Relaxed structures: Rh2InSn

The outermost plane of In on both faces of a (100) film of Rh2InSn was replaced by Mg, Fe or Ga. The film has 16 atoms in its cell. They relaxed, at the in-plane lattice that an earlier step gave it.

A (100) film of Rh2InSn, about 9 Å thick ({110} on the underlying cubic axes), relaxed in PBEsol (Quantum ESPRESSO):
16
Lattice="4.3568 0 0 0 6.9637 0 0 0 19.5268" pbc="T T F"
Sn 2.178 0 6.347
In 2.178 3.482 6.313
Rh 0 1.659 6.664
Rh 0 5.304 6.664
Sn 0 3.482 8.599
In 0 0 8.71
Rh 2.178 1.728 8.74
Rh 2.178 5.236 8.74
Rh 0 1.754 10.786
In 2.178 3.482 10.817
Rh 0 5.21 10.786
Sn 2.178 0 10.928
Rh 2.178 1.822 12.863
Rh 2.178 5.141 12.863
In 0 0 13.214
Sn 0 3.482 13.179

A (100) film of Rh2InSn, about 9 Å thick ({110} on the underlying cubic axes), with Mg for the outermost In, relaxed in PBEsol (Quantum ESPRESSO):
16
Lattice="4.3568 0 0 0 6.9637 0 0 0 19.9309" pbc="T T F"
Sn 2.178 0 6.549
Mg 2.178 3.482 6.64
Rh 0 1.566 6.901
Rh 0 5.397 6.901
Sn 0 3.482 8.739
Rh 2.178 1.712 8.918
Rh 2.178 5.251 8.918
In 0 0 8.99
In 2.178 3.482 10.941
Rh 0 1.77 11.013
Rh 0 5.194 11.013
Sn 2.178 0 11.192
Rh 2.178 1.916 13.03
Rh 2.178 5.048 13.03
Mg 0 0 13.291
Sn 0 3.482 13.382

A (100) film of Rh2InSn, about 9 Å thick ({110} on the underlying cubic axes), with Fe for the outermost In, spin-polarized, relaxed in PBEsol (Quantum ESPRESSO):
16
Lattice="4.3568 0 0 0 6.9637 0 0 0 19.9309" pbc="T T F"
Sn 2.178 0 6.559
Rh 0 1.703 6.917
Rh 0 5.261 6.917
Fe 2.178 3.482 6.967
Sn 0 3.482 8.833
In 0 0 8.914
Rh 2.178 1.745 8.899
Rh 2.178 5.219 8.899
Rh 0 1.737 11.032
In 2.178 3.482 11.017
Rh 0 5.227 11.032
Sn 2.178 0 11.098
Fe 0 0 12.964
Rh 2.178 1.779 13.013
Rh 2.178 5.184 13.013
Sn 0 3.482 13.372

A (100) film of Rh2InSn, about 9 Å thick ({110} on the underlying cubic axes), with Ga for the outermost In, relaxed in PBEsol (Quantum ESPRESSO):
16
Lattice="4.3568 0 0 0 6.9637 0 0 0 19.9309" pbc="T T F"
Sn 2.178 0 6.623
Ga 2.178 3.482 6.762
Rh 0 1.831 6.888
Rh 0 5.133 6.888
In 0 0 8.818
Rh 2.178 1.793 8.926
Sn 0 3.482 8.916
Rh 2.178 5.171 8.926
Sn 2.178 0 11.015
Rh 0 1.689 11.005
Rh 0 5.275 11.005
In 2.178 3.482 11.113
Rh 2.178 1.651 13.043
Rh 2.178 5.313 13.043
Ga 0 0 13.169
Sn 0 3.482 13.308
